Monoclinic C12Cl8AuN5O3 from first principles

This crystal was derived from C12H8AgN5O3 (C2) by replacing Ag by Au, then replacing H by Cl.

Structure relaxed by rVV10 in our DFT code. Also run on that structure: the hybrid HSE06+D3(BJ) (VASP).

Computing times, on virtual CPUs of a shared AMD EPYC server
Method | k-points | One run
rVV10 (our DFT code) | 5×2×2 | 82 s on 1 CPU
r2SCAN+D3(BJ) (VASP) | 5×2×2 | not given
mTASK (VASP) | 5×2×2 | not given
CAM-B3LYP (VASP) | 3×1×1 | not given
HSE06+D3(BJ) (VASP) | 3×1×1 | not given
One run is the wall time to compute the 29-atom cell from scratch, at fixed geometry with those k-points, plus any analysis of its bands, orbitals and charges, which differs between methods.

An atom moved by 1.5 Å as the cell relaxed, so its bonds may not be those that it was built with. The cell's proportions changed by 56% as it relaxed. The formation energy's elemental references include diamond-cubic C.

data_C12Cl8AuN5O3
_symmetry_space_group_name_H-M 'C2'
_symmetry_Int_Tables_number 5
_cell_length_a 27.53
_cell_length_b 10.192
_cell_length_c 3.702
_cell_angle_alpha 90
_cell_angle_beta 97.63
_cell_angle_gamma 90
loop_
_atom_site_label
_atom_site_fract_x
_atom_site_fract_y
_atom_site_fract_z
Cl1 0.0668 0.1485 0.2073
Cl2 0.2341 0.4307 0.3064
Cl3 0.322 0.1691 0.3931
Cl4 0.4335 0.1291 0.2888
C1 0.0989 0.2878 0.3365
C2 0.149 0.2956 0.2947
C3 0.1743 0.4148 0.377
C4 0.3508 0.0216 0.4942
C5 0.4005 0.0059 0.4522
C6 0.1726 0.1853 0.1576
N1 0.075 0.391 0.4617
N2 0.1911 0.0955 0.0372
N3 0 0.8785 0
O1 0 0.7525 0
O2 0.466 0.4387 0.129
Au1 0 0.3832 0.5

Property | rVV10 | HSE06+D3(BJ)
Band gap (eV) | 0.85 | 2.28
Formation energy (eV/atom) | −0.029 | n/a
Volume per atom (Å³) | 17.75 | n/a
Highest TO phonon at Γ (cm⁻¹) | 2226 | n/a

In rVV10 the gap is nearly direct; the valence edge is mainly O p. CAM-B3LYP typically makes a semiconductor's gap 2.5 eV too wide. The hybrid CAM-B3LYP in the program VASP disagrees on the band gap, giving 5.52 eV.

At 0 K, rVV10 finds almost no stiffness against one strain.